Relaxed structures: YScSb2

In YScSb2, one Y atom in 7 was replaced by Ba, Lu or Hf. All runs used one cell of 28 atoms, in which the atoms and the lattice relaxed.

YScSb2 (R-3m), relaxed in PBEsol:
{"group": "R-3m", "cell": {"a": 4.22, "c": 20.604}, "sites": [["Sb", "6c", 0, 0, 0.2448], ["Sc", "3b", 0, 0, 0.5], ["Y", "3a", 0, 0, 0]]}

YScSb2 (R-3m), relaxed in r2SCAN+SOC:
{"group": "R-3m", "cell": {"a": 4.278, "c": 20.916}, "sites": [["Sb", "6c", 0, 0, 0.245], ["Sc", "3b", 0, 0, 0.5], ["Y", "3a", 0, 0, 0]]}

YScSb2 (R-3m), relaxed in HSE06:
{"group": "R-3m", "cell": {"a": 4.267, "c": 20.856}, "sites": [["Sb", "6c", 0, 0, 0.2449], ["Sc", "3b", 0, 0, 0.5], ["Y", "3a", 0, 0, 0]]}

Ba substituting for Y in YScSb2 (R-3m), 1 in 7, relaxed in r2SCAN:
{"group": "R-3", "cell": {"a": 11.419, "c": 21.15}, "sites": [["Ba", "3a", 0, 0, 0], ["Sb", "6c", 0, 0, 0.2446], ["Sb", "18f", 0.0449, 0.2361, 0.4214], ["Sb", "18f", 0.0532, 0.2541, 0.9082], ["Sc", "3b", 0, 0, 0.5], ["Sc", "18f", 0.0539, 0.2375, 0.165], ["Y", "18f", 0.0454, 0.2365, 0.6666]]}

Ba substituting for Y in YScSb2 (R-3m), 1 in 7, relaxed in PBEsol:
{"group": "R-3", "cell": {"a": 11.256, "c": 20.836}, "sites": [["Ba", "3a", 0, 0, 0], ["Sb", "6c", 0, 0, 0.2448], ["Sb", "18f", 0.0447, 0.2364, 0.4218], ["Sb", "18f", 0.0542, 0.2543, 0.9081], ["Sc", "3b", 0, 0, 0.5], ["Sc", "18f", 0.0547, 0.2371, 0.1648], ["Y", "18f", 0.0448, 0.2362, 0.6662]]}

Ba substituting for Y in YScSb2 (R-3m), 1 in 7, relaxed in HSE06:
{"group": "R-3", "cell": {"a": 11.387, "c": 21.083}, "sites": [["Ba", "3a", 0, 0, 0], ["Sb", "6c", 0, 0, 0.2446], ["Sb", "18f", 0.045, 0.2361, 0.4216], ["Sb", "18f", 0.0534, 0.2543, 0.9081], ["Sc", "3b", 0, 0, 0.5], ["Sc", "18f", 0.0541, 0.2374, 0.1649], ["Y", "18f", 0.0453, 0.2365, 0.6665]]}

Lu substituting for Y in YScSb2 (R-3m), 1 in 7, relaxed in r2SCAN:
{"group": "R-3", "cell": {"a": 11.299, "c": 20.894}, "sites": [["Lu", "3a", 0, 0, 0], ["Sb", "6c", 0, 0, 0.2451], ["Sb", "18f", 0.0465, 0.8116, 0.9123], ["Sb", "18f", 0.048, 0.8097, 0.4217], ["Sc", "3b", 0, 0, 0.5], ["Sc", "18f", 0.0464, 0.8081, 0.1671], ["Y", "18f", 0.0482, 0.8096, 0.6667]]}

Lu substituting for Y in YScSb2 (R-3m), 1 in 7, relaxed in PBEsol:
{"group": "R-3", "cell": {"a": 11.148, "c": 20.583}, "sites": [["Lu", "3a", 0, 0, 0], ["Sb", "6c", 0, 0, 0.2448], ["Sb", "18f", 0.0463, 0.2347, 0.9121], ["Sb", "18f", 0.048, 0.2383, 0.4218], ["Sc", "3b", 0, 0, 0.5], ["Sc", "18f", 0.0463, 0.2385, 0.1672], ["Y", "18f", 0.0482, 0.2386, 0.6668]]}

Lu substituting for Y in YScSb2 (R-3m), 1 in 7, relaxed in HSE06:
{"group": "R-3", "cell": {"a": 11.275, "c": 20.833}, "sites": [["Lu", "3a", 0, 0, 0], ["Sb", "6c", 0, 0, 0.245], ["Sb", "18f", 0.0467, 0.2355, 0.9121], ["Sb", "18f", 0.0479, 0.2383, 0.4217], ["Sc", "3b", 0, 0, 0.5], ["Sc", "18f", 0.0467, 0.2383, 0.167], ["Y", "18f", 0.0481, 0.2385, 0.6667]]}

Hf substituting for Y in YScSb2 (R-3m), 1 in 7, relaxed in r2SCAN:
{"group": "R-3", "cell": {"a": 11.26, "c": 20.799}, "sites": [["Hf", "3a", 0, 0, 0], ["Sb", "6c", 0, 0, 0.2448], ["Sb", "18f", 0.0442, 0.8162, 0.914], ["Sb", "18f", 0.0488, 0.8098, 0.4217], ["Sc", "3b", 0, 0, 0.5], ["Sc", "18f", 0.0446, 0.8054, 0.1679], ["Y", "18f", 0.0488, 0.8102, 0.6668]]}

Hf substituting for Y in YScSb2 (R-3m), 1 in 7, relaxed in PBEsol:
{"group": "R-3", "cell": {"a": 11.106, "c": 20.504}, "sites": [["Hf", "3a", 0, 0, 0], ["Sb", "6c", 0, 0, 0.2444], ["Sb", "18f", 0.0436, 0.2278, 0.9136], ["Sb", "18f", 0.0489, 0.2388, 0.4218], ["Sc", "3b", 0, 0, 0.5], ["Sc", "18f", 0.044, 0.2397, 0.1681], ["Y", "18f", 0.0491, 0.2388, 0.667]]}

Hf substituting for Y in YScSb2 (R-3m), 1 in 7, relaxed in r2SCAN+SOC:
{"group": "R-3", "cell": {"a": 11.257, "c": 20.786}, "sites": [["Hf", "3a", 0, 0, 0], ["Sb", "6c", 0, 0, 0.2448], ["Sb", "18f", 0.0442, 0.8163, 0.914], ["Sb", "18f", 0.0488, 0.8098, 0.4217], ["Sc", "3b", 0, 0, 0.5], ["Sc", "18f", 0.0446, 0.8054, 0.1679], ["Y", "18f", 0.0488, 0.8102, 0.6668]]}

Hf substituting for Y in YScSb2 (R-3m), 1 in 7, relaxed in HSE06:
{"group": "R-3", "cell": {"a": 11.226, "c": 20.734}, "sites": [["Hf", "3a", 0, 0, 0], ["Sb", "6c", 0, 0, 0.2446], ["Sb", "18f", 0.0441, 0.228, 0.9138], ["Sb", "18f", 0.0488, 0.2391, 0.4218], ["Sc", "3b", 0, 0, 0.5], ["Sc", "18f", 0.0445, 0.2393, 0.1679], ["Y", "18f", 0.0488, 0.2385, 0.6668]]}
